Relaxed structures: AuBiSe2

In AuBiSe2, every Bi atom was replaced by Sc, Y, In or Sb. Each began in the structure of AuBiSe2, and the atoms and the lattice relaxed within its symmetry.

AuBiSe2 (P3m1), unstable to distortion according to a learned potential, relaxed in PBEsol (GPAW):
{"group": "P3m1", "cell": {"a": 4.336, "c": 7.048}, "sites": [["Au", "1a", 0, 0, 0.3933], ["Bi", "1c", "2/3", "1/3", 0.0464], ["Se", "1a", 0, 0, 0.8466], ["Se", "1c", "2/3", "1/3", 0.4536]]}

AuBiSe2 (P3m1), unstable to distortion according to a learned potential, relaxed in BLYP (VASP) (doubtful: it relaxed to a cell whose proportions differ from the given one's by over 8%):
{"group": "P3m1", "cell": {"a": 4.609, "c": 8.483}, "sites": [["Au", "1a", 0, 0, 0.3907], ["Bi", "1c", "2/3", "1/3", 0.0527], ["Se", "1a", 0, 0, 0.906], ["Se", "1c", "2/3", "1/3", 0.3906]]}

AuSbSe2 (P3m1), unstable to distortion according to a learned potential, relaxed in BLYP (VASP):
{"group": "P3m1", "cell": {"a": 4.829, "c": 6.598}, "sites": [["Au", "1a", 0, 0, 0.4863], ["Sb", "1c", "2/3", "1/3", 0.9852], ["Se", "1a", 0, 0, 0.8881], ["Se", "1c", "2/3", "1/3", 0.3804]]}

AuYSe2 (P3m1), held on the lattice of AuBiSe2, relaxed in PBEsol (GPAW):
{"group": "P3m1", "cell": {"a": 4.337, "c": 7.048}, "sites": [["Au", "1a", 0, 0, 0.3354], ["Se", "1a", 0, 0, 0.905], ["Se", "1c", "2/3", "1/3", 0.4401], ["Y", "1c", "2/3", "1/3", 0.0595]]}
